Tetragonal CdSc2S4 from first principles

This crystal was derived from CdAl2S4 (P-42m) by replacing Al by Sc.

We optimised the atoms and lattice with plane-wave r2SCAN in our DFT code, keeping the symmetry. For comparison we relaxed it with the hybrid HSE06 (VASP), PBEsol (our DFT code) and the machine-learned potential PET-OMat-S.

Computing times, on virtual CPUs of a shared AMD EPYC server
Method | k-points | One run
r2SCAN (our DFT code) | 5×5×4 | 31 s on 1 CPU
PBEsol (our DFT code) | 5×5×4 | 17 s on 1 CPU
r2SCAN (our DFT code, second run) | 5×5×4 | 21 s on 1 CPU
HSE03 (VASP) | 3×3×3 | not given
HSE06 (VASP) | 3×3×3 | not given
PET-OMat-S | n/a | under 1 s on 1 CPU
One run is the wall time to compute the 7-atom cell from scratch, at fixed geometry with those k-points, plus any analysis of its bands, orbitals and charges, which differs between methods. Semilocal runs correct the energies, forces and stresses of HSE03 (VASP) and HSE06 (VASP) for a coarse k-mesh, and a single run's time leaves them out.

The formation energy's elemental references include the S8 molecule. The HSE06 k-mesh is coarse, which can put its gap about 0.05 eV off.

Tetragonal, P-42m (No. 111), with a = 5.707 Å, c = 5.692 Å
Sc 2f (0, 1/2, 1/2)
S 4n (0.259, 0.259, 0.256)
Cd 1a (0, 0, 0)

Sc has 4 S at 2.45 Å; Cd has 4 S at 2.55 Å.

Band gap (eV): r2SCAN gives 2.66, HSE06 gives 3.35, PBEsol gives 2.19
Formation energy (eV/atom): r2SCAN gives −1.585, HSE06 gives −1.500, PBEsol gives −1.335, PET-OMat-S gives −1.338
Volume per atom (Å³): r2SCAN gives 26.49, HSE06 gives 26.74, PBEsol gives 25.44, PET-OMat-S gives 27.19
Mean static permittivity: r2SCAN gives 8.7, PBEsol gives 9.4
Bulk modulus (GPa): HSE06 gives 32, PBEsol gives 29, PET-OMat-S gives 27
Harmonic-mean electron mass (m_e): r2SCAN gives 0.433, HSE06 gives 0.386, PBEsol gives 0.369
Harmonic-mean hole mass (m_e): r2SCAN gives 1.62, HSE06 gives 1.59, PBEsol gives 1.49

In r2SCAN the gap is indirect; the valence edge is mainly S p; the conduction edge is mainly Sc d and Cd s. LDA in the program GPAW has no result, as it didn't converge within the allowed steps.

A sample of this composition has been made, with a cell that fits Fd-3m (quoted by Brik et al., 2014).

At 0 K, r2SCAN finds no imaginary vibration at the zone centre.